Relaxed structures: In4P2AsSb

In In4P2AsSb, a fraction x of the In atoms was replaced by Al. Every composition used one cell of 16 atoms with 8 of these sites, and the atoms and the lattice relaxed.

AlIn3P2AsSb (Cm), relaxed in PBEsol (VASP):
{"group": "Cm", "cell": {"a": 14.67, "b": 8.467, "c": 8.47, "beta": 125.13}, "sites": [["Al", "2a", 0.004, 0.5, 0.01], ["Al", "2a", 0.4838, 0.5, 0.4775], ["As", "2a", 0.3798, 0.5, 0.6228], ["As", "2a", 0.3815, 0, 0.6437], ["In", "2a", 0.0044, 0, 0.0092], ["In", "2a", 0.4898, 0, 0.4844], ["In", "4b", 0.2522, 0.2495, 0.4887], ["In", "4b", 0.2562, 0.2497, 0.019], ["P", "2a", 0.3784, 0.5, 0.1355], ["P", "2a", 0.3801, 0, 0.1187], ["P", "4b", 0.12, 0.2607, 0.1199], ["Sb", "4b", 0.1207, 0.2381, 0.6215]]}

Al4P2AsSb (Pm), relaxed in PBEsol (VASP):
{"group": "Pm", "cell": {"a": 6.976, "b": 4.024, "c": 6.987, "beta": 109.42}, "sites": [["Al", "1a", 0.0085, 0, 0.4803], ["Al", "1a", 0.5013, 0, 0.0091], ["Al", "1b", 0.0079, 0.5, 0.0222], ["Al", "1b", 0.4822, 0.5, 0.4868], ["As", "1a", 0.3773, 0, 0.6278], ["P", "1a", 0.8735, 0, 0.1222], ["P", "1b", 0.3744, 0.5, 0.1248], ["Sb", "1b", 0.875, 0.5, 0.627]]}
